Relaxed structures: IrB

Films of IrB with (11-20) faces were cut to different thicknesses. Each has the bulk's composition, and bare surfaces. The in-plane lattice was held at the bulk's, and all atoms relaxed.

IrB (P-6m2), relaxed in SOGGA (VASP):
{"group": "P-6m2", "cell": {"a": 3.013, "c": 2.694}, "sites": [["B", "1f", "2/3", "1/3", 0.5], ["Ir", "1a", 0, 0, 0]]}

IrB (P-6m2), relaxed in r2SCAN+SOC (our DFT code):
{"group": "P-6m2", "cell": {"a": 3.033, "c": 2.7}, "sites": [["B", "1f", "2/3", "1/3", 0.5], ["Ir", "1a", 0, 0, 0]]}

The (11-20) surface of IrB (P-6m2), 4.5 Å film, relaxed in r2SCAN (our DFT code):
6
Lattice="5.2547 0 0 0 2.6995 0 0 0 16.0185" pbc="T T F"
Ir 2.685 0 6.523
B 4.198 1.35 6.754
Ir 0.12 0 8.009
B 1.878 1.35 8.009
B 4.198 1.35 9.264
Ir 2.685 0 9.495

The (11-20) surface of IrB (P-6m2), 4.5 Å film, relaxed in PBEsol (our DFT code):
6
Lattice="5.2303 0 0 0 2.6941 0 0 0 16.0185" pbc="T T F"
Ir 2.664 0 6.519
B 4.176 1.347 6.772
Ir 0.125 0 8.009
B 1.886 1.347 8.009
B 4.176 1.347 9.246
Ir 2.664 0 9.499

The (11-20) surface of IrB (P-6m2), 4.5 Å film, relaxed in SOGGA (VASP):
6
Lattice="5.2196 0 0 0 2.6932 0 0 0 16.0185" pbc="T T F"
Ir 2.652 0 6.517
B 4.171 1.347 6.774
Ir 0.127 0 8.009
B 1.886 1.347 8.009
B 4.171 1.347 9.245
Ir 2.652 0 9.501

The (11-20) surface of IrB (P-6m2), 4.5 Å film, relaxed in r2SCAN+SOC (our DFT code):
6
Lattice="5.253 0 0 0 2.7 0 0 0 16.0185" pbc="T T F"
Ir 2.678 0 6.512
B 4.195 1.35 6.755
Ir 0.121 0 8.009
B 1.89 1.35 8.009
B 4.195 1.35 9.264
Ir 2.678 0 9.506

The (11-20) surface of IrB (P-6m2), 7.5 Å film, relaxed in r2SCAN (our DFT code):
10
Lattice="5.2547 0 0 0 2.6995 0 0 0 19.0371" pbc="T T F"
Ir 2.655 0 6.541
B 4.184 1.35 6.723
Ir 0.064 0 7.997
B 1.811 1.35 7.954
Ir 2.67 0 9.519
B 4.424 1.35 9.519
Ir 0.064 0 11.04
B 1.811 1.35 11.083
B 4.184 1.35 12.314
Ir 2.655 0 12.496

The (11-20) surface of IrB (P-6m2), 7.5 Å film, relaxed in PBEsol (our DFT code):
10
Lattice="5.2303 0 0 0 2.6941 0 0 0 19.0371" pbc="T T F"
Ir 2.632 0 6.541
B 4.159 1.347 6.741
Ir 0.065 0 8.006
B 1.811 1.347 7.962
Ir 2.664 0 9.519
B 4.409 1.347 9.519
Ir 0.065 0 11.032
B 1.811 1.347 11.075
B 4.159 1.347 12.296
Ir 2.632 0 12.496

The (11-20) surface of IrB (P-6m2), 7.5 Å film, relaxed in SOGGA (VASP):
10
Lattice="5.2196 0 0 0 2.6932 0 0 0 19.0371" pbc="T T F"
Ir 2.621 0 6.544
B 4.155 1.347 6.741
Ir 0.065 0 8.01
B 1.807 1.347 7.969
Ir 2.66 0 9.519
B 4.401 1.347 9.519
Ir 0.065 0 11.027
B 1.807 1.347 11.069
B 4.155 1.347 12.296
Ir 2.621 0 12.493

The (11-20) surface of IrB (P-6m2), 7.5 Å film, relaxed in r2SCAN+SOC (our DFT code):
10
Lattice="5.253 0 0 0 2.7 0 0 0 19.0371" pbc="T T F"
Ir 2.656 0 6.543
B 4.188 1.35 6.715
Ir 0.063 0 7.993
B 1.808 1.35 7.956
Ir 2.664 0 9.519
B 4.421 1.35 9.519
Ir 0.063 0 11.044
B 1.808 1.35 11.081
B 4.188 1.35 12.322
Ir 2.656 0 12.494

The (11-20) surface of IrB (P-6m2), 10.6 Å film, relaxed in r2SCAN (our DFT code):
14
Lattice="5.2547 0 0 0 2.6995 0 0 0 22.0556" pbc="T T F"
Ir 2.623 0 6.513
B 4.151 1.35 6.712
B 1.794 1.35 7.936
Ir 0.042 0 7.978
Ir 2.671 0 9.517
B 4.424 1.35 9.511
Ir 0.057 0 11.028
B 1.813 1.35 11.028
Ir 2.671 0 12.538
B 4.424 1.35 12.545
Ir 0.042 0 14.077
B 1.794 1.35 14.119
B 4.151 1.35 15.344
Ir 2.623 0 15.543

The (11-20) surface of IrB (P-6m2), 10.6 Å film, relaxed in PBEsol (our DFT code):
14
Lattice="5.2303 0 0 0 2.6941 0 0 0 22.0556" pbc="T T F"
Ir 2.595 0 6.528
B 4.122 1.347 6.735
Ir 0.038 0 7.994
B 1.788 1.347 7.957
Ir 2.666 0 9.522
B 4.412 1.347 9.52
Ir 0.068 0 11.028
B 1.816 1.347 11.028
Ir 2.666 0 12.533
B 4.412 1.347 12.536
Ir 0.038 0 14.062
B 1.788 1.347 14.099
B 4.122 1.347 15.32
Ir 2.595 0 15.528

The (11-20) surface of IrB (P-6m2), 10.6 Å film, relaxed in SOGGA (VASP):
14
Lattice="5.2196 0 0 0 2.6932 0 0 0 22.0556" pbc="T T F"
Ir 2.584 0 6.535
B 4.118 1.347 6.738
Ir 0.039 0 8.002
B 1.783 1.347 7.967
Ir 2.662 0 9.525
B 4.404 1.347 9.523
Ir 0.068 0 11.028
B 1.812 1.347 11.028
Ir 2.662 0 12.531
B 4.404 1.347 12.532
Ir 0.039 0 14.054
B 1.783 1.347 14.088
B 4.118 1.347 15.317
Ir 2.584 0 15.521

The (11-20) surface of IrB (P-6m2), 10.6 Å film, relaxed in r2SCAN+SOC (our DFT code):
14
Lattice="5.253 0 0 0 2.7 0 0 0 22.0556" pbc="T T F"
Ir 2.63 0 6.521
B 4.163 1.35 6.706
B 1.797 1.35 7.943
Ir 0.047 0 7.975
Ir 2.662 0 9.521
B 4.417 1.35 9.505
Ir 0.04 0 11.028
B 1.795 1.35 11.028
Ir 2.662 0 12.535
B 4.417 1.35 12.551
Ir 0.047 0 14.081
B 1.797 1.35 14.113
B 4.163 1.35 15.35
Ir 2.63 0 15.535

The (11-20) surface of IrB (P-6m2), 13.6 Å film, relaxed in r2SCAN (our DFT code):
18
Lattice="5.2547 0 0 0 2.6995 0 0 0 25.0742" pbc="T T F"
Ir 2.598 0 6.519
B 4.129 1.35 6.704
B 1.769 1.35 7.939
Ir 0.018 0 7.973
Ir 2.655 0 9.516
B 4.409 1.35 9.504
Ir 0.058 0 11.015
B 1.81 1.35 11.025
Ir 2.698 0 12.537
B 4.451 1.35 12.537
B 1.81 1.35 14.049
Ir 0.058 0 14.06
Ir 2.655 0 15.558
B 4.409 1.35 15.57
Ir 0.018 0 17.101
B 1.769 1.35 17.136
B 4.129 1.35 18.37
Ir 2.598 0 18.555

The (11-20) surface of IrB (P-6m2), 13.6 Å film, relaxed in PBEsol (our DFT code):
18
Lattice="5.2303 0 0 0 2.6941 0 0 0 25.0742" pbc="T T F"
Ir 2.568 0 6.545
B 4.1 1.347 6.731
Ir 0.01 0 7.995
B 1.757 1.347 7.969
Ir 2.645 0 9.53
B 4.392 1.347 9.52
Ir 0.067 0 11.021
B 1.811 1.347 11.036
Ir 2.698 0 12.537
B 4.443 1.347 12.537
B 1.811 1.347 14.038
Ir 0.067 0 14.053
Ir 2.645 0 15.545
B 4.392 1.347 15.554
Ir 0.01 0 17.079
B 1.757 1.347 17.106
B 4.1 1.347 18.343
Ir 2.568 0 18.529

The (11-20) surface of IrB (P-6m2), 13.6 Å film, relaxed in SOGGA (VASP):
18
Lattice="5.2196 0 0 0 2.6932 0 0 0 25.0742" pbc="T T F"
Ir 2.558 0 6.557
B 4.097 1.347 6.735
Ir 0.011 0 8.005
B 1.752 1.347 7.984
Ir 2.641 0 9.536
B 4.383 1.347 9.526
Ir 0.067 0 11.023
B 1.806 1.347 11.04
Ir 2.693 0 12.537
B 4.435 1.347 12.537
B 1.806 1.347 14.034
Ir 0.067 0 14.051
Ir 2.641 0 15.539
B 4.383 1.347 15.548
Ir 0.011 0 17.069
B 1.752 1.347 17.09
B 4.097 1.347 18.339
Ir 2.558 0 18.517

The (11-20) surface of IrB (P-6m2), 13.6 Å film, relaxed in r2SCAN+SOC (our DFT code):
18
Lattice="5.253 0 0 0 2.7 0 0 0 25.0742" pbc="T T F"
Ir 2.602 0 6.517
B 4.136 1.35 6.699
B 1.773 1.35 7.94
Ir 0.023 0 7.968
Ir 2.652 0 9.515
B 4.407 1.35 9.5
Ir 0.051 0 11.013
B 1.803 1.35 11.025
Ir 2.689 0 12.537
B 4.442 1.35 12.537
B 1.803 1.35 14.049
Ir 0.051 0 14.061
Ir 2.652 0 15.559
B 4.407 1.35 15.574
Ir 0.023 0 17.106
B 1.773 1.35 17.134
B 4.136 1.35 18.375
Ir 2.602 0 18.557
